Relaxed structures: C4H3N3

Hydrostatic pressure was applied to C4H3N3. The atoms and the lattice relaxed at each pressure.

C4H3N3 (Pc), relaxed in rVV10:
{"group": "Pc", "cell": {"a": 5.606, "b": 3.661, "c": 10.21, "beta": 97.26}, "sites": [["C", "2a", 0.0263, 0.0686, 0.5444], ["C", "2a", 0.4988, 0.3066, 0.8754], ["C", "2a", 0.6855, 0.169, 0.9682], ["C", "2a", 0.6913, 0.1575, 0.1044], ["H", "2a", 0.2023, 0.1951, 0.5546], ["H", "2a", 0.5624, 0.2454, 0.1685], ["H", "2a", 0.9643, 0.0316, 0.7508], ["N", "2a", 0.3456, 0.4214, 0.7982], ["N", "2a", 0.8976, 0.0257, 0.9315], ["N", "2a", 0.9083, 0.0071, 0.1506]]}

C4H3N3 (Pc), relaxed in HSE06+D3(BJ):
{"group": "Pc", "cell": {"a": 5.703, "b": 3.797, "c": 10.119, "beta": 97.64}, "sites": [["C", "2a", 0.0194, 0.0587, 0.5456], ["C", "2a", 0.506, 0.3049, 0.874], ["C", "2a", 0.6893, 0.1728, 0.9679], ["C", "2a", 0.6944, 0.1626, 0.104], ["H", "2a", 0.1907, 0.1823, 0.5565], ["H", "2a", 0.5687, 0.2492, 0.1676], ["H", "2a", 0.9579, 0.0246, 0.751], ["N", "2a", 0.3564, 0.4128, 0.7968], ["N", "2a", 0.8949, 0.0332, 0.9326], ["N", "2a", 0.9047, 0.0158, 0.1508]]}

C4H3N3 (Pc), at 1.5 GPa, relaxed in r2SCAN+D3(BJ):
{"group": "Pc", "cell": {"a": 5.431, "b": 3.478, "c": 10.087, "beta": 96.6}, "sites": [["C", "2a", 0.0319, 0.0842, 0.5427], ["C", "2a", 0.4916, 0.3051, 0.8766], ["C", "2a", 0.6823, 0.1591, 0.9684], ["C", "2a", 0.689, 0.1502, 0.1054], ["H", "2a", 0.2126, 0.2149, 0.5515], ["H", "2a", 0.5577, 0.2426, 0.1709], ["H", "2a", 0.971, 0.0378, 0.7502], ["N", "2a", 0.3355, 0.4296, 0.8009], ["N", "2a", 0.8991, 0.0103, 0.9302], ["N", "2a", 0.9118, 0.0035, 0.65]]}

C4H3N3 (Pc), at 1.5 GPa, relaxed in rVV10:
{"group": "Pc", "cell": {"a": 5.423, "b": 3.494, "c": 10.142, "beta": 96.56}, "sites": [["C", "2a", 0.0342, 0.081, 0.5436], ["C", "2a", 0.4917, 0.3102, 0.8757], ["C", "2a", 0.6825, 0.1635, 0.968], ["C", "2a", 0.687, 0.1523, 0.1049], ["H", "2a", 0.2163, 0.2119, 0.5531], ["H", "2a", 0.5528, 0.2436, 0.1697], ["H", "2a", 0.9693, 0.0366, 0.7515], ["N", "2a", 0.3355, 0.4357, 0.7992], ["N", "2a", 0.9021, 0.0151, 0.9304], ["N", "2a", 0.911, 0.002, 0.6506]]}

C4H3N3 (Pc), at 1.5 GPa, relaxed in HSE06+D3(BJ):
{"group": "Pc", "cell": {"a": 5.476, "b": 3.544, "c": 10.046, "beta": 96.8}, "sites": [["C", "2a", 0.0297, 0.0726, 0.5436], ["C", "2a", 0.495, 0.3103, 0.8754], ["C", "2a", 0.6847, 0.1675, 0.9682], ["C", "2a", 0.6898, 0.1553, 0.105], ["H", "2a", 0.2089, 0.2007, 0.553], ["H", "2a", 0.5583, 0.2445, 0.1701], ["H", "2a", 0.9664, 0.0342, 0.751], ["N", "2a", 0.3406, 0.4296, 0.7992], ["N", "2a", 0.8995, 0.0233, 0.9309], ["N", "2a", 0.9096, 0.0035, 0.1504]]}

C4H3N3 (Pc), at 3 GPa, relaxed in r2SCAN+D3(BJ):
{"group": "Pc", "cell": {"a": 5.306, "b": 3.38, "c": 10.027, "beta": 95.99}, "sites": [["C", "2a", 0.0373, 0.0941, 0.5428], ["C", "2a", 0.4882, 0.3044, 0.8759], ["C", "2a", 0.6807, 0.1531, 0.9679], ["C", "2a", 0.6855, 0.1477, 0.1054], ["H", "2a", 0.222, 0.2281, 0.5519], ["H", "2a", 0.5499, 0.2442, 0.1711], ["H", "2a", 0.9725, 0.0372, 0.7514], ["N", "2a", 0.3306, 0.4357, 0.8003], ["N", "2a", 0.9029, 0.0007, 0.4297], ["N", "2a", 0.9127, 0.0082, 0.6504]]}

C4H3N3 (Pc), at 3 GPa, relaxed in rVV10:
{"group": "Pc", "cell": {"a": 5.306, "b": 3.399, "c": 10.089, "beta": 95.95}, "sites": [["C", "2a", 0.0391, 0.0918, 0.5436], ["C", "2a", 0.4882, 0.3079, 0.8753], ["C", "2a", 0.6808, 0.1564, 0.9676], ["C", "2a", 0.6839, 0.15, 0.105], ["H", "2a", 0.2248, 0.2262, 0.5532], ["H", "2a", 0.5461, 0.246, 0.17], ["H", "2a", 0.9715, 0.035, 0.7524], ["N", "2a", 0.3306, 0.44, 0.799], ["N", "2a", 0.9052, 0.0023, 0.9298], ["N", "2a", 0.9122, 0.0065, 0.6509]]}

C4H3N3 (Pc), at 3 GPa, relaxed in HSE06+D3(BJ):
{"group": "Pc", "cell": {"a": 5.337, "b": 3.422, "c": 9.993, "beta": 96.17}, "sites": [["C", "2a", 0.0356, 0.0852, 0.5433], ["C", "2a", 0.4904, 0.3098, 0.8752], ["C", "2a", 0.6825, 0.1601, 0.9679], ["C", "2a", 0.6862, 0.1505, 0.1053], ["H", "2a", 0.2192, 0.2171, 0.5525], ["H", "2a", 0.5505, 0.2436, 0.1707], ["H", "2a", 0.9695, 0.0369, 0.7518], ["N", "2a", 0.3342, 0.4369, 0.7992], ["N", "2a", 0.9031, 0.0108, 0.9302], ["N", "2a", 0.9112, 0.0041, 0.6506]]}

C4H3N3 (Pc), at 6 GPa, relaxed in r2SCAN+D3(BJ):
{"group": "Pc", "cell": {"a": 5.14, "b": 3.258, "c": 9.929, "beta": 95.11}, "sites": [["C", "2a", 0.0445, 0.1109, 0.5434], ["C", "2a", 0.4844, 0.2999, 0.8744], ["C", "2a", 0.6789, 0.1415, 0.9668], ["C", "2a", 0.6804, 0.1436, 0.1053], ["H", "2a", 0.2344, 0.2501, 0.5531], ["H", "2a", 0.5388, 0.2473, 0.1709], ["H", "2a", 0.974, 0.0336, 0.7535], ["N", "2a", 0.325, 0.4421, 0.7991], ["N", "2a", 0.9086, 0.0208, 0.429], ["N", "2a", 0.9135, 0.0152, 0.6513]]}

C4H3N3 (Pc), at 6 GPa, relaxed in rVV10:
{"group": "Pc", "cell": {"a": 5.146, "b": 3.276, "c": 9.999, "beta": 95.11}, "sites": [["C", "2a", 0.0459, 0.1088, 0.5439], ["C", "2a", 0.4844, 0.3035, 0.8741], ["C", "2a", 0.679, 0.1447, 0.9667], ["C", "2a", 0.6792, 0.1452, 0.1049], ["H", "2a", 0.2366, 0.2485, 0.554], ["H", "2a", 0.5357, 0.248, 0.17], ["H", "2a", 0.9735, 0.0325, 0.7541], ["N", "2a", 0.3249, 0.4464, 0.7982], ["N", "2a", 0.9103, 0.0177, 0.4291], ["N", "2a", 0.9131, 0.0141, 0.6517]]}

C4H3N3 (Pc), at 6 GPa, relaxed in HSE06+D3(BJ):
{"group": "Pc", "cell": {"a": 5.161, "b": 3.278, "c": 9.904, "beta": 95.32}, "sites": [["C", "2a", 0.0433, 0.1025, 0.5435], ["C", "2a", 0.4853, 0.3065, 0.8741], ["C", "2a", 0.6801, 0.149, 0.9671], ["C", "2a", 0.6811, 0.146, 0.1054], ["H", "2a", 0.2328, 0.2394, 0.5531], ["H", "2a", 0.5395, 0.2458, 0.1709], ["H", "2a", 0.9724, 0.0355, 0.7535], ["N", "2a", 0.3269, 0.4443, 0.7984], ["N", "2a", 0.9084, 0.0089, 0.4294], ["N", "2a", 0.9127, 0.0122, 0.6513]]}
